Computed properties of AgCu2Au (P3m1)

AgCu2Au was built from AgCu2In (P3m1; itself made from Ag by substitution) by replacing In by Au.

Method
The geometry is from PBEsol (VASP, 500 eV cutoff) under symmetry constraints. Values from the machine-learned potential MACE-MPA-0 follow a separate relaxation.

Computing times, on virtual CPUs of a shared server
Method | k-points | One run
PBEsol (VASP) | 15×15×5 | 81 s on 1 CPU
MACE-MPA-0 | n/a | under 1 s on 1 CPU
One run is the wall time to compute the 4-atom cell from scratch, at fixed geometry with those k-points, plus any analysis of its bands, orbitals and charges, which differs between methods.

The density of states is a broadened average over interpolated bands, and can be 20% or more from the value at the Fermi level itself. The Fermi velocity is from interpolated bands, which at times puts it 10 to 20% too low.

Structure
data_AgCu2Au
_symmetry_space_group_name_H-M 'P3m1'
_symmetry_Int_Tables_number 156
_cell_length_a 2.766
_cell_length_b 2.766
_cell_length_c 8.681
_cell_angle_alpha 90
_cell_angle_beta 90
_cell_angle_gamma 120
loop_
_atom_site_label
_atom_site_fract_x
_atom_site_fract_y
_atom_site_fract_z
Cu1 0 0 0.9847
Cu2 0.6667 0.3333 0.7659
Ag1 0.3333 0.6667 0.2332
Au1 0 0 0.5161

Stability
At 0 K, MACE-MPA-0 finds no imaginary vibration in a supercell of 64 atoms. In PBEsol it is unstable against its elements.

Properties
Property | Method and value
Formation energy (eV/atom) | PBEsol gives 0.070, MACE-MPA-0 gives 0.064
Volume per atom (Å³) | PBEsol gives 14.38, MACE-MPA-0 gives 15.33
Bulk modulus (GPa) | MACE-MPA-0 gives 114
Density of states at E_F (states/eV per atom) | PBEsol gives 0.30
Mean Fermi velocity (10⁵ m/s) | PBEsol gives 10.8

It has no band gap in PBEsol.